IrNiCu (Fmm2)

This crystal was built from CoNiCu (Fmm2; itself made from Cu by substitution) by replacing Co by Ir.

The geometry is from PBE (420 eV cutoff) under symmetry constraints. Single-point runs followed with r2SCAN. Values from the machine-learned potential PET-OMat-S follow a separate relaxation.

Computing times, on virtual CPUs of a shared Intel Xeon (Granite Rapids) server
Method | k-points | One run
PBE | 16×16×16 | 2.7 min on 4 CPUs
r2SCAN | 16×16×16 | 2.2 min on 6 CPUs
PET-OMat-S | n/a | under 1 s on 1 CPU
One run is the wall time to compute the 3-atom cell from scratch, at fixed geometry with those k-points, plus any analysis of its bands, orbitals and charges, which differs between methods.

A machine-learned potential finds that this structure, once disturbed, distorts and gains at least 110 meV per atom. The density of states is a broadened average over interpolated bands, and can be 20% or more from the value at the Fermi level itself. The Fermi velocity is from interpolated bands, which at times puts it 10 to 20% too low. Bulk IrNiCu was computed with parallel spins. At its relaxed geometry under PBE, the lower of two antiparallel starts ends within 15 meV per magnetic atom, so the true order is left open.

Formation energy (eV/atom): PBE gives 0.194, PET-OMat-S gives 0.191
Spin moment per atom (μB): PBE gives 0.26, r2SCAN gives 0.45
Volume per atom (Å³): PBE gives 12.99, PET-OMat-S gives 12.93
Density of states at E_F (states/eV per atom): PBE gives 1.30, r2SCAN gives 0.99
Mean Fermi velocity (10⁵ m/s): PBE gives 2.8, r2SCAN gives 3.4

It has no band gap in PBE, and the states at the Fermi level are mainly Ni d and Ir d. With 21×21×21 k-points in place of 16×16×16, PBE gives a spin moment per atom of 0.22 μB.

At 0 K, PET-OMat-S finds it unstable, with imaginary vibration at the zone centre (down to 93i cm⁻¹). In PBE it is unstable against its elements.

data_IrNiCu
_symmetry_space_group_name_H-M 'Fmm2'
_symmetry_Int_Tables_number 42
_cell_length_a 2.671
_cell_length_b 4.485
_cell_length_c 13.017
_cell_angle_alpha 90
_cell_angle_beta 90
_cell_angle_gamma 90
loop_
_atom_site_label
_atom_site_fract_x
_atom_site_fract_y
_atom_site_fract_z
Ir1 0 0 0.9973
Ni1 0 0 0.3306
Cu1 0 0 0.6721